Crystal record: LaSc3I4Br4 (Cm)

This crystal was modelled from ScIBr (P21/m) by replacing 25% of the Sc by La in an ordered pattern.

Method
r2SCAN+D3(BJ): meta-GGA DFT, gave the structure
HSE06+D3(BJ): hybrid DFT, relaxed for itself
rVV10: plane-wave DFT, relaxed for itself

Computing times, on virtual CPUs of a shared AMD EPYC server
Method | k-points | One run
r2SCAN+D3(BJ) | 5×5×5 | 3.1 min on 1 CPU
rVV10 | 5×5×5 | 2 min on 1 CPU
r2SCAN+D3(BJ)-ATM | 5×5×5 | 2.3 min on 1 CPU
HSE06+D3(BJ) | 5×5×5 | 1.9 min on 8 CPUs
One run is the wall time to compute the 12-atom cell from scratch, at fixed geometry with those k-points, plus any analysis of its bands, orbitals and charges, which differs between methods.

The formation energy's elemental references include the Br2 molecule and the I2 molecule. HSE06+D3(BJ): In tests on layered crystals, this functional made a layer's own lattice about 1% too small, and put the layers about 3% too close. HSE06+D3(BJ) tends to make a metal's bands too wide and its moments too large, so a GGA is often nearer to measurement. The density of states is a broadened average over interpolated bands, and can be 20% or more from the value at the Fermi level itself.

Structure
The crystal is monoclinic (Cm). Its primitive cell in extended XYZ format, in Å:
12
Lattice="-6.8873 4.0007 -0.1636 6.8873 4.0007 0.1636 0.2896 -4.0007 -6.9585" pbc="T T T"
La 1.835 3 -0.038
Sc -4.72 -1 -7.052
Sc 5.314 1.062 -6.806
Sc -1.574 0.939 -6.969
Br -2.448 3 -5.339
Br -2.617 -1 -5.354
Br 2.989 5.19 -1.692
Br 2.989 0.811 -1.692
I -0.708 3 -1.898
I 6.341 3 -1.539
I -6.13 0.911 -5.246
I 0.757 1.089 -5.083

Stability
At 0 K, r2SCAN+D3(BJ) finds a vibration that is very soft or unstable.

Properties
Property | Method and value
Formation energy (eV/atom) | r2SCAN+D3(BJ) gives −1.773, HSE06+D3(BJ) gives −1.770, rVV10 gives −1.665
Volume per atom (Å³) | r2SCAN+D3(BJ) gives 31.99, HSE06+D3(BJ) gives 29.69, rVV10 gives 32.28
Density of states within 0.4 eV of E_F (states/eV per atom) | r2SCAN+D3(BJ) gives 0.74, HSE06+D3(BJ) gives 0.46, rVV10 gives 0.81

It has no band gap in r2SCAN+D3(BJ), and the states at the Fermi level are mainly Sc d. It has none in HSE06+D3(BJ) either.